Relaxed structures: C5Si7

The amount of H in C5Si7 was varied, by putting it in place of one C atom (site 5 of 5) in cells of 48 and 12 atoms. In each cell the atoms and the lattice relaxed.

H substituting for C (site 5 of 5) in C5Si7 (P3m1), 5% H, relaxed in PBEsol (VASP) (doubtful: the cells may differ in a second way, such as a distortion that only some of them made, so their differences needn't come from the stated change):
{"group": "P3m1", "cell": {"a": 6.151, "c": 17.071}, "sites": [["C", "1a", 0, 0, 0.4832], ["C", "1a", 0, 0, 0.6847], ["C", "1a", 0, 0, 0.9985], ["C", "1b", "1/3", "2/3", 0.3228], ["C", "3d", 0.001, 0.5005, 0.6979], ["C", "3d", 0.0029, 0.5014, 0.4773], ["C", "3d", 0.0034, 0.5017, 0.7908], ["C", "3d", 0.3321, 0.1661, 0.3338], ["C", "3d", 0.5003, 0.0006, 0.0191], ["H", "1a", 0, 0, 0.7505], ["Si", "1a", 0, 0, 0.1053], ["Si", "1a", 0, 0, 0.373], ["Si", "1b", "1/3", "2/3", 0.2086], ["Si", "1b", "1/3", "2/3", 0.5164], ["Si", "1b", "1/3", "2/3", 0.657], ["Si", "1b", "1/3", "2/3", 0.8356], ["Si", "1b", "1/3", "2/3", 0.9824], ["Si", "3d", 0.0016, 0.5008, 0.3657], ["Si", "3d", 0.2675, 0.1338, 0.2244], ["Si", "3d", 0.3381, 0.169, 0.5158], ["Si", "3d", 0.3399, 0.17, 0.6554], ["Si", "3d", 0.342, 0.171, 0.9761], ["Si", "3d", 0.3578, 0.1789, 0.8394], ["Si", "3d", 0.529, 0.058, 0.1316]]}

H substituting for C (site 5 of 5) in C5Si7 (P3m1), 20% H, relaxed in PBEsol (VASP):
12
Lattice="1.5618 -2.7052 0 1.5618 2.7052 0 0 0 17.7287" pbc="T T T"
Si 1.562 0.902 0.078
C 1.562 -0.902 0.751
Si 1.562 -0.902 2.611
Si 1.562 0.902 3.931
C 1.562 0.902 5.809
Si 1.562 -0.902 6.438
C 1.562 -0.902 8.315
Si 1.562 0.902 8.971
Si 1.562 0.902 11.362
C 1.562 -0.902 11.919
H 1.562 -0.902 13.039
Si 1.562 0.902 15.419
